Tetragonal IrAg6 from first principles

IrAg6 was modelled from CoCu6 (Fmmm; itself made from Cu by substitution) by replacing Co by Ni, then replacing Cu by Ag, then replacing Ni by Ir.

Our DFT code relaxed the cell in PBEsol, with our DFT code's soft PAW datasets, plane waves to 420 eV, Gaussian smearing of 0.1 eV. That geometry also served for the hybrid HSE06 (our DFT code) and the hybrid HISS (our DFT code). A copy was also relaxed with the machine-learned potential PET-OMat-S.

Computing times, on virtual CPUs of a shared AMD EPYC server
Method | k-points | One run
PBEsol (our DFT code) | 13×13×13 | 81 s on 1 CPU
r2SCAN (VASP) | 13×13×13 | not given
HSE06 (our DFT code) | 11×11×11 | 43 s on 16 CPUs
HISS (our DFT code) | 11×11×11 | 41 s on 16 CPUs
PET-OMat-S | n/a | under 1 s on 1 CPU
One run is the wall time to compute the 7-atom cell from scratch, at fixed geometry with those k-points, plus any analysis of its bands, orbitals and charges, which differs between methods.

HSE06 tends to make a metal's bands too wide and its moments too large, so a GGA is often nearer to measurement. HISS tends to make a metal's bands too wide and its moments too large, so a GGA is often nearer to measurement. HISS is a doubly range-separated hybrid on PBE, with exact exchange only at middle range. The density of states is a broadened average over interpolated bands, and can be 20% or more from the value at the Fermi level itself.

The crystal is tetragonal (I4/mmm). Its primitive cell in extended XYZ format, in Å:
7
Lattice="1.9698 1.9698 0 -1.9698 1.9698 0 1.9698 0 14.5772" pbc="T T T"
Ir 0 0 0
Ag 0 1.97 2.021
Ag 1.97 1.97 12.556
Ag 0 1.97 10.446
Ag 1.97 1.97 8.343
Ag 0 1.97 6.235
Ag 1.97 1.97 4.131

At 0 K, PBEsol finds no imaginary vibration at the zone centre, though PET-OMat-S finds it unstable, with imaginary vibration in a supercell of 28 atoms (down to 54i cm⁻¹). In PBEsol it is unstable against its elements.

Property | Method and value
Formation energy (eV/atom) | PBEsol gives 0.171, PET-OMat-S gives 0.166
Volume per atom (Å³) | PBEsol gives 16.16, PET-OMat-S gives 17.17
Bulk modulus (GPa) | PET-OMat-S gives 108
Density of states at E_F (states/eV per atom) | PBEsol gives 0.59, HSE06 gives 0.41, HISS gives 0.40
Highest phonon at Γ (cm⁻¹) | PBEsol gives 183, PET-OMat-S gives 165

It has no band gap in PBEsol. It has none in HSE06 or HISS either.